RbZnCdBO3Cl2 (R3)

This crystal was built from RbZn2BO3Cl2 (R32) by replacing 50% of the Zn by Cd in an ordered pattern.

We optimised the atoms and lattice with plane-wave HSE06 in our DFT code, keeping the symmetry. We then ran G0W0@r2SCAN (VASP) on the result. For comparison we relaxed it with r2SCAN (our DFT code).

Computing times, on virtual CPUs of a shared AMD EPYC server
Method | k-points | One run
HSE06 (our DFT code) | 6×6×6 | 88 s on 6 CPUs
r2SCAN (our DFT code) | 6×6×6 | 66 s on 1 CPU
DD-r2SCANH (VASP) | 3×3×3 | not given
G0W0@r2SCAN (VASP) | 3×3×3 | not given
evGW@r2SCAN (VASP) | 3×3×3 | not given
One run is the wall time to compute the 9-atom cell from scratch, at fixed geometry with those k-points, plus any analysis of its bands, orbitals and charges, which differs between methods. One run of DD-r2SCANH (VASP) leaves out the run for its permittivity.

The G0W0@r2SCAN gap is rough, as its basis and k-mesh aren't fully converged.

The crystal is trigonal (R3). Its primitive cell in POSCAR format:
RbZnCdBO3Cl2
1.0
-2.5538 4.4233 0
2.5538 4.4233 0
-2.5538 -1.4744 -9.5211
B O Cl Cd Zn Rb
1 3 2 1 1 1
Direct
0.4967 0.0065 0.5098
0.7519 0.7243 0.5077
0.2166 0.0314 0.5077
0.5237 0.2596 0.5077
0.2816 0.4368 0.1552
0.7249 0.5502 0.8253
0.1955 0.6089 0.4134
0.8045 0.3909 0.5864
0.0044 0.9912 0.9868

At 0 K, HSE06 finds no imaginary vibration at the zone centre.

Band gap (eV): HSE06 gives 4.75, G0W0@r2SCAN gives 5.59, r2SCAN gives 3.61
Formation energy (eV/atom): HSE06 gives −1.882, r2SCAN gives −1.960
Volume per atom (Å³): HSE06 gives 23.90, r2SCAN gives 23.51
Harmonic-mean electron mass (m_e): r2SCAN gives 0.538

In HSE06 the gap is indirect. evGW@r2SCAN tends to overestimate gaps. The self-consistent evGW@r2SCAN in the program VASP gives a band gap of 6.52 eV. The hybrid DD-r2SCANH in the program VASP disagrees on the band gap, giving 7.28 eV. LDA in the program VASP disagrees on the volume per atom, giving 21.77 Å³. r2SCAN+D4 in our DFT code has no result, as its dispersion term jumps near this geometry.